Relaxed structures: Ga2AlPAs2

In Ga2AlPAs2, one As atom in 8 (next to 4 Ga) was replaced by Se, Sn or Te. All runs used one cell of 24 atoms, in which the atoms and the lattice relaxed.

Se substituting for As (next to 4 Ga) in Ga2AlPAs2 (P3m1), 1 in 8, relaxed in PBE:
{"group": "P3m1", "cell": {"a": 8.058, "c": 9.831}, "sites": [["Al", "1c", "2/3", "1/3", 0.0062], ["Al", "3d", 0.1668, 0.3335, 0.0079], ["As", "1b", "1/3", "2/3", 0.9228], ["As", "3d", 0.0035, 0.5018, 0.5778], ["As", "3d", 0.3323, 0.1661, 0.9226], ["Ga", "1a", 0, 0, 0.3141], ["Ga", "1b", "1/3", "2/3", 0.6696], ["Ga", "3d", 0.3467, 0.1734, 0.6704], ["Ga", "3d", 0.5005, 0.001, 0.3237], ["P", "1c", "2/3", "1/3", 0.2486], ["P", "3d", 0.1675, 0.3349, 0.2503], ["Se", "1a", 0, 0, 0.5803]]}

Sn substituting for As (next to 4 Ga) in Ga2AlPAs2 (P3m1), 1 in 8, spin-polarized, relaxed in PBE:
{"group": "P3m1", "cell": {"a": 8.034, "c": 9.949}, "sites": [["Al", "1c", "2/3", "1/3", 0.0151], ["Al", "3d", 0.1687, 0.3375, 0.0043], ["As", "1b", "1/3", "2/3", 0.9137], ["As", "3d", 0.337, 0.1685, 0.9255], ["As", "3d", 0.5003, 0.0007, 0.5791], ["Ga", "1a", 0, 0, 0.3133], ["Ga", "1b", "1/3", "2/3", 0.665], ["Ga", "3d", 0.0009, 0.5004, 0.326], ["Ga", "3d", 0.3445, 0.1723, 0.6765], ["P", "1c", "2/3", "1/3", 0.2538], ["P", "3d", 0.1685, 0.3369, 0.2438], ["Sn", "1a", 0, 0, 0.5736]]}

Te substituting for As (next to 4 Ga) in Ga2AlPAs2 (P3m1), 1 in 8, relaxed in PBE:
{"group": "P3m1", "cell": {"a": 8.106, "c": 9.894}, "sites": [["Al", "1c", "2/3", "1/3", 0.011], ["Al", "3d", 0.1678, 0.3356, 0.0065], ["As", "1b", "1/3", "2/3", 0.9203], ["As", "3d", 0.0033, 0.5017, 0.5781], ["As", "3d", 0.3345, 0.1672, 0.9256], ["Ga", "1a", 0, 0, 0.3008], ["Ga", "1b", "1/3", "2/3", 0.669], ["Ga", "3d", 0.3589, 0.1795, 0.675], ["Ga", "3d", 0.5007, 0.0014, 0.3237], ["P", "1c", "2/3", "1/3", 0.2513], ["P", "3d", 0.1686, 0.3372, 0.2476], ["Te", "1a", 0, 0, 0.5784]]}
